Relaxed structures: Al3Ga3N4As2

Hydrostatic pressure was applied to Al3Ga3N4As2. The atoms and the lattice relaxed at each pressure.

Al3Ga3N4As2 (Amm2), unstable to distortion according to a learned potential, relaxed in PBEsol (VASP):
{"group": "Amm2", "cell": {"a": 4.025, "b": 3.203, "c": 27.483}, "sites": [["Al", "2a", 0, 0, 0.4021], ["Al", "2a", 0, 0, 0.7166], ["Al", "2b", 0.5, 0, 0.9516], ["As", "2b", 0.5, 0, 0.0418], ["As", "2b", 0.5, 0, 0.3525], ["Ga", "2a", 0, 0, 0.0916], ["Ga", "2b", 0.5, 0, 0.2589], ["Ga", "2b", 0.5, 0, 0.6456], ["N", "2a", 0, 0, 0.2503], ["N", "2a", 0, 0, 0.6356], ["N", "2a", 0, 0, 0.9388], ["N", "2b", 0.5, 0, 0.7146]]}

Al3Ga3N4As2 (Amm2), at 5 GPa, relaxed in PBEsol (VASP):
{"group": "Amm2", "cell": {"a": 4.013, "b": 3.138, "c": 26.769}, "sites": [["Al", "2a", 0, 0, 0.4028], ["Al", "2a", 0, 0, 0.716], ["Al", "2b", 0.5, 0, 0.9504], ["As", "2b", 0.5, 0, 0.0412], ["As", "2b", 0.5, 0, 0.3533], ["Ga", "2a", 0, 0, 0.0904], ["Ga", "2b", 0.5, 0, 0.2594], ["Ga", "2b", 0.5, 0, 0.6438], ["N", "2a", 0, 0, 0.2521], ["N", "2a", 0, 0, 0.6358], ["N", "2a", 0, 0, 0.9406], ["N", "2b", 0.5, 0, 0.7142]]}

Al3Ga3N4As2 (Amm2), at 10 GPa, relaxed in PBEsol (VASP):
{"group": "Amm2", "cell": {"a": 3.996, "b": 3.082, "c": 26.249}, "sites": [["Al", "2a", 0, 0, 0.4033], ["Al", "2a", 0, 0, 0.7158], ["Al", "2b", 0.5, 0, 0.9495], ["As", "2b", 0.5, 0, 0.0407], ["As", "2b", 0.5, 0, 0.3538], ["Ga", "2a", 0, 0, 0.0893], ["Ga", "2b", 0.5, 0, 0.2599], ["Ga", "2b", 0.5, 0, 0.6424], ["N", "2a", 0, 0, 0.2537], ["N", "2a", 0, 0, 0.6358], ["N", "2a", 0, 0, 0.9422], ["N", "2b", 0.5, 0, 0.7137]]}

Al3Ga3N4As2 (Amm2), at 20 GPa, relaxed in PBEsol (VASP):
{"group": "Amm2", "cell": {"a": 3.96, "b": 2.988, "c": 25.518}, "sites": [["Al", "2a", 0, 0, 0.2845], ["Al", "2a", 0, 0, 0.5962], ["Al", "2b", 0.5, 0, 0.0518], ["As", "2b", 0.5, 0, 0.6455], ["As", "2b", 0.5, 0, 0.9602], ["Ga", "2a", 0, 0, 0.9126], ["Ga", "2b", 0.5, 0, 0.3598], ["Ga", "2b", 0.5, 0, 0.7393], ["N", "2a", 0, 0, 0.055], ["N", "2a", 0, 0, 0.3643], ["N", "2a", 0, 0, 0.7436], ["N", "2b", 0.5, 0, 0.2871]]}
